Relaxed structures: Cu4In3GaO8

In Cu4In3GaO8, every Cu atom was replaced by Ag or Au. Each began in the structure of Cu4In3GaO8, and the atoms and the lattice relaxed within its symmetry.

Cu4In3GaO8 (P-3m1), relaxed in r2SCAN:
{"group": "P-3m1", "cell": {"a": 3.221, "c": 23.113}, "sites": [["Cu", "2d", "1/3", "2/3", 0.3808], ["Cu", "2d", "1/3", "2/3", 0.8731], ["Ga", "1b", 0, 0, 0.5], ["In", "1a", 0, 0, 0], ["In", "2c", 0, 0, 0.2539], ["O", "2d", "1/3", "2/3", 0.3015], ["O", "2d", "1/3", "2/3", 0.4602], ["O", "2d", "1/3", "2/3", 0.7937], ["O", "2d", "1/3", "2/3", 0.9524]]}

Ag4In3GaO8 (P-3m1), relaxed in PBEsol:
{"group": "P-3m1", "cell": {"a": 3.205, "c": 25.066}, "sites": [["Ag", "2d", "1/3", "2/3", 0.3804], ["Ag", "2d", "1/3", "2/3", 0.8732], ["Ga", "1b", 0, 0, 0.5], ["In", "1a", 0, 0, 0], ["In", "2c", 0, 0, 0.2536], ["O", "2d", "1/3", "2/3", 0.298], ["O", "2d", "1/3", "2/3", 0.463], ["O", "2d", "1/3", "2/3", 0.7909], ["O", "2d", "1/3", "2/3", 0.9556]]}

Au4In3GaO8 (P-3m1), relaxed in PBEsol:
{"group": "P-3m1", "cell": {"a": 3.227, "c": 24.726}, "sites": [["Au", "2d", "1/3", "2/3", 0.3804], ["Au", "2d", "1/3", "2/3", 0.8732], ["Ga", "1b", 0, 0, 0.5], ["In", "1a", 0, 0, 0], ["In", "2c", 0, 0, 0.2536], ["O", "2d", "1/3", "2/3", 0.2978], ["O", "2d", "1/3", "2/3", 0.4631], ["O", "2d", "1/3", "2/3", 0.7906], ["O", "2d", "1/3", "2/3", 0.9558]]}
